Relaxed structures: WSSe

One point defect at a time was put into WSSe: Se vacancy; W vacancy (next to 6 Se); S interstitial. The perfect cell has 24 atoms. Its lattice was held, and the atoms relaxed.

A neutral Se vacancy in WSSe (P-6m2), 24-atom cell, relaxed in PBE+D3(BJ) (VASP):
{"group": "P3m1", "cell": {"a": 6.431, "c": 12.466}, "sites": [["S", "1b", "1/3", "2/3", 0.6244], ["S", "1b", "1/3", "2/3", 0.8738], ["S", "3d", 0.3325, 0.1663, 0.6245], ["S", "3d", 0.3338, 0.1669, 0.8738], ["Se", "1a", 0, 0, 0.1072], ["Se", "3d", 0.0001, 0.5, 0.3873], ["Se", "3d", 0.503, 0.0061, 0.1167], ["W", "1a", 0, 0, 0.7495], ["W", "1b", "1/3", "2/3", 0.2517], ["W", "3d", 0.3158, 0.1579, 0.2506], ["W", "3d", 0.5, 0, 0.7491]]}

A neutral S interstitial in WSSe (P-6m2), 24-atom cell, relaxed in PBE+D3(BJ) (VASP):
25
Lattice="6.4309 0 0 -3.2154 5.5693 0 0 0 12.466" pbc="T T T"
Se 1.608 0.935 1.123
Se 4.823 0.899 1.129
Se 0.024 3.722 1.122
Se 3.192 3.722 1.122
W -0.044 1.878 2.798
W 3.259 1.878 2.798
W -1.608 4.597 2.783
W 1.608 4.634 2.867
S 1.608 0.957 4.127
Se 4.823 0.936 4.574
Se -0.021 3.702 4.553
Se 3.236 3.702 4.553
Se 1.608 0.242 6.155
S 0.013 1.933 8.001
S 3.202 1.933 8.001
S 1.608 4.694 7.966
S -1.608 4.652 8.152
W 4.823 0.996 9.518
W 1.608 1.008 9.581
W 0.028 3.758 9.571
W 3.188 3.758 9.571
S -0.017 1.906 11.09
S 3.232 1.906 11.09
S -1.608 4.689 11.095
S 1.608 4.725 11.079
